LiCoVF6 (P321)

The starting structure is that of LiMnVF6 (P321), with Mn replaced by Co.

Method
VASP relaxed the atoms and the lattice in PBE+U, with PBE PAW potentials (Li_sv, F, V_pv, Co), a 520 eV cutoff, Gaussian smearing of 0.05 eV, U = 3.25 eV on V d, U = 3.32 eV on Co d and 3×3×5 k-points along the computed cell's own vectors. r2SCAN was run once at that geometry, with no U, from the same starting spins. The spins are collinear and spin–orbit coupling is left out, so no moment has an orbital part. An atom's moment is the part within a sphere round it, so the atoms' moments needn't add up to the cell's. In a test, such moments on V to Ni lay typically 0.2 to 0.4 μB from measured ordered moments. In a test, a search of spin orders like the one below ended with antiparallel spins for three in four known antiferromagnets, and with parallel ones for seven in eight ferromagnets.

Computing times, on virtual CPUs of a shared Intel Xeon server
Method | k-points | Work | Runs | Total CPU time
PBE+U (VASP) | 3×3×5 | 1 cell of 27 atoms, relaxed | 6 | 12 h
r2SCAN (VASP) | 3×3×5 | 1 cell of 27 atoms, fixed geometry | 1 | 3.4 h
A total includes any relaxation, mostly from another method's geometry, and further runs for band edges, spin states, other properties or references, whose cells and meshes can differ.

The PBE+U formation energy is against the pure elements, each relaxed by the same method but with no U on V or Co. It includes the fitted corrections of Wang et al. (2021) that the Materials Project uses: −0.462 eV for each F, −1.700 eV for each V and −1.638 eV for each Co. In a test on known compounds, such values lay typically 0.05 eV per atom from measured enthalpies, and over 0.18 in one case of ten. It doesn't show whether the crystal is stable against other compounds.

Structure
The crystal is trigonal, P321 (No. 150), with a = 8.763 Å, c = 4.571 Å. These and the sites are of the conventional cell, and the computed one has 27 atoms.

Element | Site | Position | Spin moment in PBE+U (μB) | Spin moment in r2SCAN (μB)
Li | 1a | 0, 0, 0 | 0.00 | 0.00
Li | 2d | 1/3, 2/3, 0.4972 | 0.00 | 0.00
F | 6g | 0.1076, 0.5371, 0.2614 | 0.02 | 0.04
F | 6g | 0.4399, 0.2242, 0.2712 | 0.02 | 0.03
F | 6g | 0.1103, 0.2229, 0.2368 | 0.02 | 0.03
V | 3f | 0, 0.3188, 1/2 | −1.88 | −1.89
Co | 3e | 0, 0.6530, 0 | 2.80 | 2.77

Results
Property | Method and value
Net spin moment of the 27-atom cell | PBE+U gives 3.00 μB, r2SCAN gives 3.00 μB
Formation energy | PBE+U gives −2.942 eV/atom
Volume | PBE+U gives 11.26 Å³ per atom

In PBE+U the state given has antiparallel spins that don't cancel, and a gap at the computed k-points. Its spins started with sizes of 3 μB on V and 4 μB on Co. The crystal was first relaxed from a start with parallel spins, and two other patterns of signs were then tried at that geometry. The lower lay 10 meV per atom of Co or V below the first state, so it was relaxed in its turn and is the one given. The first had parallel spins, with a net moment of 15.00 μB for this cell. So small a difference leaves the true order open. The relaxation kept the symmetry of the atoms and their starting spins. Any distortions of under 0.02 Å were then averaged out.